Relaxed structures: Ti3ZnN

In Ti3ZnN, one N atom in 6 was replaced by C or P. All runs used one cell of 30 atoms, in which the atoms and the lattice relaxed.

Ti3ZnN (Cmcm), relaxed in r2SCAN:
{"group": "Cmcm", "cell": {"a": 3.063, "b": 10.633, "c": 8.292}, "sites": [["N", "4a", 0, 0, 0], ["Ti", "4c", 0, 0.0387, 0.25], ["Ti", "8f", 0, 0.3745, 0.0418], ["Zn", "4c", 0, 0.2541, 0.75]]}

Ti3ZnN (Cmcm), relaxed in PBEsol:
{"group": "Cmcm", "cell": {"a": 3.04, "b": 10.565, "c": 8.24}, "sites": [["N", "4a", 0, 0, 0], ["Ti", "4c", 0, 0.0381, 0.25], ["Ti", "8f", 0, 0.3749, 0.042], ["Zn", "4c", 0, 0.2545, 0.75]]}

Ti3ZnN (Cmcm), relaxed in r2SCAN+rVV10:
{"group": "Cmcm", "cell": {"a": 3.057, "b": 10.598, "c": 8.27}, "sites": [["N", "4a", 0, 0, 0], ["Ti", "4c", 0, 0.039, 0.25], ["Ti", "8f", 0, 0.3742, 0.042], ["Zn", "4c", 0, 0.2541, 0.75]]}

Ti3ZnN (Cmcm), relaxed in HSE06:
{"group": "Cmcm", "cell": {"a": 3.042, "b": 10.654, "c": 8.296}, "sites": [["N", "4a", 0, 0, 0], ["Ti", "4c", 0, 0.0361, 0.25], ["Ti", "8f", 0, 0.3757, 0.0399], ["Zn", "4c", 0, 0.2542, 0.75]]}

Ti3ZnN (Cmcm), relaxed in HISS:
{"group": "Cmcm", "cell": {"a": 3.03, "b": 10.607, "c": 8.265}, "sites": [["N", "4a", 0, 0, 0], ["Ti", "4c", 0, 0.0367, 0.25], ["Ti", "8f", 0, 0.3754, 0.0399], ["Zn", "4c", 0, 0.254, 0.75]]}

C substituting for N in Ti3ZnN (Cmcm), 1 in 6, relaxed in r2SCAN:
{"group": "C2/m", "cell": {"a": 10.652, "b": 9.208, "c": 8.313, "beta": 90.02}, "sites": [["C", "2a", 0, 0, 0], ["N", "2c", 0, 0, 0.5], ["N", "4g", 0, 0.3335, 0], ["N", "4h", 0, 0.3331, 0.5], ["Ti", "4i", 0.038, 0, 0.2507], ["Ti", "4i", 0.1251, 0.5, 0.9577], ["Ti", "4i", 0.1251, 0.5, 0.5415], ["Ti", "8j", 0.039, 0.3345, 0.2501], ["Ti", "8j", 0.1255, 0.1671, 0.5407], ["Ti", "8j", 0.1268, 0.1692, 0.9576], ["Zn", "4i", 0.2463, 0.5, 0.2503], ["Zn", "8j", 0.2459, 0.1658, 0.2508]]}

C substituting for N in Ti3ZnN (Cmcm), 1 in 6, relaxed in PBEsol:
{"group": "C2/m", "cell": {"a": 10.582, "b": 9.135, "c": 8.263, "beta": 90.02}, "sites": [["C", "2a", 0, 0, 0], ["N", "2c", 0, 0, 0.5], ["N", "4g", 0, 0.3335, 0], ["N", "4h", 0, 0.3332, 0.5], ["Ti", "4i", 0.0376, 0, 0.2507], ["Ti", "4i", 0.1248, 0.5, 0.9573], ["Ti", "4i", 0.1248, 0.5, 0.5416], ["Ti", "8j", 0.0383, 0.3341, 0.25], ["Ti", "8j", 0.1251, 0.167, 0.541], ["Ti", "8j", 0.1266, 0.1692, 0.9574], ["Zn", "4i", 0.2459, 0.5, 0.2503], ["Zn", "8j", 0.2456, 0.1657, 0.251]]}

C substituting for N in Ti3ZnN (Cmcm), 1 in 6, relaxed in r2SCAN+rVV10:
{"group": "C2/m", "cell": {"a": 10.613, "b": 9.19, "c": 8.293, "beta": 90.02}, "sites": [["C", "2a", 0, 0, 0], ["N", "2c", 0, 0, 0.5], ["N", "4g", 0, 0.3335, 0], ["N", "4h", 0, 0.3332, 0.5], ["Ti", "4i", 0.0383, 0, 0.2508], ["Ti", "4i", 0.1255, 0.5, 0.9576], ["Ti", "4i", 0.1255, 0.5, 0.5416], ["Ti", "8j", 0.0392, 0.3345, 0.2501], ["Ti", "8j", 0.1258, 0.1672, 0.5408], ["Ti", "8j", 0.1272, 0.1692, 0.9575], ["Zn", "4i", 0.2465, 0.5, 0.2503], ["Zn", "8j", 0.2461, 0.1658, 0.2509]]}

C substituting for N in Ti3ZnN (Cmcm), 1 in 6, relaxed in HSE06:
{"group": "C2/m", "cell": {"a": 10.67, "b": 9.145, "c": 8.317, "beta": 90.03}, "sites": [["C", "2a", 0, 0, 0], ["N", "2c", 0, 0, 0.5], ["N", "4g", 0, 0.3332, 0], ["N", "4h", 0, 0.3328, 0.5], ["Ti", "4i", 0.0343, 0, 0.2505], ["Ti", "4i", 0.124, 0.5, 0.9596], ["Ti", "4i", 0.1241, 0.5, 0.5397], ["Ti", "8j", 0.0363, 0.3357, 0.2503], ["Ti", "8j", 0.1244, 0.1675, 0.5386], ["Ti", "8j", 0.1259, 0.1696, 0.9595], ["Zn", "4i", 0.2464, 0.5, 0.2504], ["Zn", "8j", 0.2458, 0.1653, 0.2507]]}

C substituting for N in Ti3ZnN (Cmcm), 1 in 6, relaxed in HISS:
{"group": "C2/m", "cell": {"a": 10.616, "b": 9.113, "c": 8.286, "beta": 90.03}, "sites": [["C", "2a", 0, 0, 0], ["N", "2c", 0, 0, 0.5], ["N", "4g", 0, 0.3329, 0], ["N", "4h", 0, 0.3325, 0.5], ["Ti", "4i", 0.0346, 0, 0.2505], ["Ti", "4i", 0.1244, 0.5, 0.9598], ["Ti", "4i", 0.1245, 0.5, 0.5398], ["Ti", "8j", 0.037, 0.3366, 0.2504], ["Ti", "8j", 0.1249, 0.1677, 0.5384], ["Ti", "8j", 0.1262, 0.1696, 0.9595], ["Zn", "4i", 0.2469, 0.5, 0.2505], ["Zn", "8j", 0.2461, 0.1654, 0.2506]]}

P substituting for N in Ti3ZnN (Cmcm), 1 in 6, relaxed in r2SCAN:
{"group": "C2/m", "cell": {"a": 10.593, "b": 9.408, "c": 8.437, "beta": 90.38}, "sites": [["N", "2c", 0, 0, 0.5], ["N", "4g", 0, 0.338, 0], ["N", "4h", 0, 0.3341, 0.5], ["P", "2a", 0, 0, 0], ["Ti", "4i", 0.0395, 0, 0.2702], ["Ti", "4i", 0.1256, 0.5, 0.541], ["Ti", "4i", 0.1256, 0.5, 0.9554], ["Ti", "8j", 0.0425, 0.3408, 0.2531], ["Ti", "8j", 0.1258, 0.1712, 0.5412], ["Ti", "8j", 0.1337, 0.189, 0.9539], ["Zn", "4i", 0.2481, 0, 0.7516], ["Zn", "8j", 0.2448, 0.1621, 0.2547]]}

P substituting for N in Ti3ZnN (Cmcm), 1 in 6, relaxed in PBEsol:
{"group": "C2/m", "cell": {"a": 10.505, "b": 9.345, "c": 8.385, "beta": 90.42}, "sites": [["N", "2c", 0, 0, 0.5], ["N", "4g", 0, 0.3386, 0], ["N", "4h", 0, 0.3342, 0.5], ["P", "2a", 0, 0, 0], ["Ti", "4i", 0.0399, 0, 0.2701], ["Ti", "4i", 0.1254, 0.5, 0.5408], ["Ti", "4i", 0.1257, 0.5, 0.9548], ["Ti", "8j", 0.0417, 0.3399, 0.2527], ["Ti", "8j", 0.1254, 0.1706, 0.5418], ["Ti", "8j", 0.1339, 0.1893, 0.9541], ["Zn", "4i", 0.2482, 0, 0.7522], ["Zn", "8j", 0.2447, 0.1622, 0.2551]]}

P substituting for N in Ti3ZnN (Cmcm), 1 in 6, relaxed in r2SCAN+rVV10:
{"group": "C2/m", "cell": {"a": 10.555, "b": 9.388, "c": 8.415, "beta": 90.39}, "sites": [["N", "2c", 0, 0, 0.5], ["N", "4g", 0, 0.338, 0], ["N", "4h", 0, 0.3341, 0.5], ["P", "2a", 0, 0, 0], ["Ti", "4i", 0.0398, 0, 0.2701], ["Ti", "4i", 0.1259, 0.5, 0.5412], ["Ti", "4i", 0.1261, 0.5, 0.9552], ["Ti", "8j", 0.0427, 0.3408, 0.253], ["Ti", "8j", 0.1261, 0.1711, 0.5415], ["Ti", "8j", 0.134, 0.1888, 0.9536], ["Zn", "4i", 0.2479, 0, 0.7517], ["Zn", "8j", 0.2448, 0.1621, 0.2548]]}

P substituting for N in Ti3ZnN (Cmcm), 1 in 6, relaxed in HSE06:
{"group": "C2/m", "cell": {"a": 10.602, "b": 9.346, "c": 8.446, "beta": 90.46}, "sites": [["N", "2c", 0, 0, 0.5], ["N", "4g", 0, 0.3375, 0], ["N", "4h", 0, 0.3339, 0.5], ["P", "2a", 0, 0, 0], ["Ti", "4i", 0.0344, 0, 0.2705], ["Ti", "4i", 0.1246, 0.5, 0.9584], ["Ti", "4i", 0.1247, 0.5, 0.5389], ["Ti", "8j", 0.0406, 0.3428, 0.2538], ["Ti", "8j", 0.1252, 0.172, 0.5387], ["Ti", "8j", 0.1328, 0.1895, 0.9555], ["Zn", "4i", 0.2476, 0, 0.7512], ["Zn", "8j", 0.2447, 0.1613, 0.2542]]}

P substituting for N in Ti3ZnN (Cmcm), 1 in 6, relaxed in HISS:
{"group": "C2/m", "cell": {"a": 10.572, "b": 9.302, "c": 8.411, "beta": 90.42}, "sites": [["N", "2c", 0, 0, 0.5], ["N", "4g", 0, 0.337, 0], ["N", "4h", 0, 0.3337, 0.5], ["P", "2a", 0, 0, 0], ["Ti", "4i", 0.0342, 0, 0.2702], ["Ti", "4i", 0.1248, 0.5, 0.9587], ["Ti", "4i", 0.1248, 0.5, 0.5393], ["Ti", "8j", 0.0411, 0.3436, 0.2539], ["Ti", "8j", 0.1255, 0.1722, 0.5384], ["Ti", "8j", 0.1329, 0.189, 0.9552], ["Zn", "4i", 0.2476, 0, 0.7509], ["Zn", "8j", 0.2446, 0.1614, 0.2542]]}
